Relaxed structures: In6P5As

One point defect at a time was put into In6P5As: P vacancy (site 1 of 3); P vacancy (site 2 of 3); In vacancy (next to 4 P). The perfect cell has 24 atoms. Its lattice was held, and the atoms relaxed.

A neutral P vacancy (site 1 of 3) in In6P5As (C222), 24-atom cell, relaxed in r2SCAN (VASP):
23
Lattice="5.9394 0 5.9395 -5.9394 0 5.9395 2.9697 -8.9075 0" pbc="T T T"
In 1.448 -4.539 1.502
P 3.006 -5.953 3.006
P 0.008 -2.985 2.973
In 4.517 -4.251 4.309
In -1.549 -4.488 4.354
In 1.529 -7.422 4.536
In 1.496 -1.449 4.452
In -4.201 -1.282 4.819
P -0.063 -5.923 5.891
P 5.88 -5.891 5.864
P 2.948 -2.97 5.907
P 8.852 -8.87 5.977
P -2.908 -3.077 6.02
P -0.047 -0.111 5.998
In 4.282 -7.309 7.325
In -1.453 -7.428 7.436
In 1.219 -4.213 7.356
In 4.445 -1.558 7.409
In -1.083 -1.997 7.615
P 2.777 -5.8 8.81
As -2.807 -0.158 8.798
As 5.88 -8.854 8.864
In 1.46 -7.387 10.355

A neutral P vacancy (site 1 of 3) in In6P5As (C222), 24-atom cell, relaxed in PBEsol (VASP):
23
Lattice="5.9139 0 5.9141 -5.9139 0 5.9141 2.957 -8.8677 0" pbc="T T T"
In 1.451 -4.523 1.503
P 3.008 -5.924 3.005
P 0.012 -2.969 2.962
In -1.546 -4.462 4.333
In 4.526 -4.219 4.287
In 1.497 -1.439 4.433
In 1.521 -7.391 4.521
In -4.217 -1.302 4.784
P 5.858 -5.86 5.84
P -0.067 -5.894 5.865
P 2.935 -2.965 5.879
P 8.803 -8.829 5.956
P -2.891 -3.061 6.001
P -0.046 -0.114 5.976
In 4.26 -7.268 7.292
In 1.201 -4.191 7.329
In -1.448 -7.399 7.4
In 4.419 -1.553 7.38
In -1.063 -1.991 7.579
As -2.783 -0.165 8.748
As 5.845 -8.811 8.828
P 2.757 -5.766 8.769
In 1.454 -7.353 10.311

A neutral P vacancy (site 2 of 3) in In6P5As (C222), 24-atom cell, relaxed in r2SCAN (VASP):
23
Lattice="5.9394 0 5.9395 -5.9394 0 5.9395 2.9697 -8.9075 0" pbc="T T T"
P -0.037 -0.017 0.046
In 1.414 -4.27 1.246
P 2.871 -5.838 2.814
P 0.027 -2.906 2.964
As -3.082 -0.124 3.151
In 1.489 -7.357 4.411
In 4.384 -4.495 4.393
In 1.545 -1.449 4.446
In -1.379 -4.277 4.618
P 3.014 -8.841 5.891
P 5.89 -5.976 5.891
P 2.97 -2.989 5.945
P 0.044 -5.907 5.992
In -1.407 -1.705 7.129
In -1.521 -7.39 7.402
In 4.43 -7.398 7.519
In 1.533 -4.455 7.5
In 4.406 -1.477 7.457
As -2.866 -0.073 8.746
P -0.021 -3.006 8.917
P 3.05 -5.821 9.053
In 1.534 -7.43 10.369
In 1.409 -1.785 10.708

A neutral P vacancy (site 2 of 3) in In6P5As (C222), 24-atom cell, relaxed in PBEsol (VASP):
23
Lattice="5.9139 0 5.9141 -5.9139 0 5.9141 2.957 -8.8677 0" pbc="T T T"
P -0.028 -0.024 0.043
In 1.408 -4.247 1.233
P 2.854 -5.804 2.796
P 0.029 -2.889 2.95
As -3.078 -0.132 3.148
In 1.48 -7.318 4.387
In 4.368 -4.473 4.37
In 1.541 -1.438 4.429
In -1.377 -4.248 4.603
P 2.996 -8.799 5.863
P 5.864 -5.955 5.863
P 2.958 -2.976 5.92
P 0.041 -5.877 5.969
In -1.413 -1.715 7.075
In -1.518 -7.356 7.373
In 4.386 -1.466 7.424
In 4.407 -7.366 7.491
In 1.521 -4.43 7.473
As -2.846 -0.078 8.698
P -0.02 -2.978 8.881
P 3.039 -5.788 9.018
In 1.534 -7.401 10.322
In 1.425 -1.805 10.693

A neutral In vacancy (next to 4 P) in In6P5As (C222), 24-atom cell, spin-polarized, relaxed in r2SCAN (VASP):
23
Lattice="5.9394 0 5.9395 -5.9394 0 5.9395 2.9697 -8.9075 0" pbc="T T T"
In 1.516 -4.439 1.511
P 3.015 -5.851 3.007
P 0.002 -2.967 2.965
In -1.485 -4.454 4.435
In 1.55 -7.349 4.458
In 1.481 -1.535 4.498
P 2.971 -8.904 5.937
P -0.011 -5.937 5.929
P 5.96 -5.876 5.943
P -2.959 -2.971 5.929
P 2.949 -3.032 5.943
P 5.938 -0.004 5.937
In -1.546 -7.358 7.428
In 4.441 -7.355 7.357
In 4.468 -1.553 7.357
In -1.424 -1.55 7.428
In 1.454 -4.469 7.45
P 2.968 -5.94 8.904
P -0.046 -3.057 8.947
As -2.97 0 8.9
As 2.97 0 8.891
In 1.488 -7.372 10.437
In 1.419 -1.558 10.398

A neutral In vacancy (next to 4 P) in In6P5As (C222), 24-atom cell, spin-polarized, relaxed in PBEsol (VASP) (doubtful):
23
Lattice="5.9139 0 5.9141 -5.9139 0 5.9141 2.957 -8.8677 0" pbc="T T T"
P 2.942 -8.852 0.015
In 1.475 -4.46 1.488
P 3.011 -5.798 3.032
P 0.004 -2.954 2.953
As 2.957 0 2.972
In -1.478 -4.434 4.417
In 1.549 -7.331 4.451
In 1.503 -1.569 4.512
P 5.831 -5.744 5.818
P 3.04 -3.123 5.818
P -0.004 -5.905 5.918
P -2.953 -2.963 5.918
P 0.015 -0.016 5.929
In 4.443 -7.284 7.299
In 4.428 -1.584 7.299
In -1.537 -7.313 7.42
In 1.482 -4.407 7.402
In -1.419 -1.554 7.42
As 2.957 0 8.833
P 2.952 -5.914 8.867
P -0.054 -3.069 8.946
In 1.454 -7.299 10.426
In 1.408 -1.536 10.366
